Relaxed structures: Hf2VS6

Sheets with different numbers of layers were taken from layered Hf2VS6, stacked as in the bulk. Each sheet stands free in vacuum, and its atoms and in-plane lattice relaxed.

A sheet of Hf2VS6 (C2/m), 1 layer, spin-polarized, relaxed in PBE+D3(BJ) (GPAW):
9
Lattice="9.2455 0.0002 0 -0.6613 3.4335 0 0 0 15.9701" pbc="T T F"
S 7.038 1.355 6.525
S 3.641 2.482 6.486
S 0.864 0.166 6.572
Hf 2.911 0.561 7.965
V -0.331 1.717 7.985
Hf 5.673 2.873 8.005
S 1.546 2.078 9.445
S 7.721 3.267 9.398
S 4.943 0.952 9.484

A sheet of Hf2VS6 (C2/m), 2 layers, spin-polarized, relaxed in PBE+D3(BJ) (GPAW):
18
Lattice="9.2333 -0.0003 0 -0.6606 3.43 0 0 0 21.6577" pbc="T T F"
S 7.037 1.355 6.519
S 3.619 2.476 6.461
S 0.833 0.161 6.589
Hf 2.898 0.558 7.942
V -0.324 1.716 8.041
Hf 5.662 2.869 7.969
S 1.553 2.078 9.444
S 7.678 3.257 9.414
S 4.926 0.949 9.45
S 0.976 0.188 12.207
S 6.796 1.309 12.244
S 3.689 2.489 12.213
V 5.566 2.851 13.617
Hf 3.004 0.579 13.716
Hf 8.813 1.697 13.689
S 5.069 0.976 15.068
S 7.437 3.211 15.139
S 1.623 2.091 15.196
